Trigonal K2SeBr3Cl3 from first principles

This crystal was built from K2SeBr6 (Fm-3m) by making a 1 + 1 superlattice of Br and Cl (111) planes.

How was it computed?
VASP relaxed the cell in r2SCAN, with PBE PAW potentials (Cl, K_sv, Se, Br), a 450 eV cutoff, Gaussian smearing of 0.02 eV. That geometry also served for the hybrid HSE06@PBE (GPAW). A copy was also relaxed with PBE (VASP).

Computing times, on virtual CPUs of a shared server
Method | k-points | One run
r2SCAN (VASP) | 5×5×5 | not given
r2SCAN (GPAW) | 5×5×5 | 9.5 min on 8 CPUs
PBE (VASP) | 5×5×5 | not given
SCAN (VASP) | 5×5×5 | not given
HSE06@PBE (GPAW) | 3×3×3 | 2.8 min on 2 CPUs
One run is the wall time to compute the 9-atom cell from scratch, at fixed geometry with those k-points, plus any analysis of its bands, orbitals and charges, which differs between methods.

A machine-learned potential finds that this structure, once disturbed, distorts and gains at least 13 meV per atom. The HSE06@PBE k-mesh misses a band edge, which was reached by a step of 0.23 eV along the r2SCAN bands. The formation energy's elemental references include the Br2 molecule.

Where are the atoms?
The crystal is trigonal (R3m). Its primitive cell in POSCAR format:
K2SeBr3Cl3
1.0
7.2495 0 0
-3.6248 6.2783 0
0 4.1855 5.8615
K Se Cl Br
2 1 3 3
Direct
0.7511 0.5021 0.7468
0.2494 0.4989 0.2517
0.998 0.9959 0.0061
0.7603 0.5205 0.245
0.7603 0.9947 0.245
0.2344 0.9947 0.245
0.2481 0.9985 0.7534
0.7503 0.9985 0.7534
0.2481 0.4962 0.7534

What is known of its stability?
At 0 K, the machine-learned potential MACE-MPA-0 finds it unstable, with imaginary vibration at the zone centre (down to 36i cm⁻¹).

What does the calculation predict?
Property | r2SCAN | HSE06@PBE | PBE
Band gap (eV) | 2.25 | 2.79 | 2.08
Formation energy (eV/atom) | −1.195 | n/a | −1.054
Volume per atom (Å³) | 29.64 | n/a | 31.54
Harmonic-mean hole mass (m_e) | 1.90 | n/a | n/a

In r2SCAN the gap is indirect; the valence edge is mainly Br p and Cl p.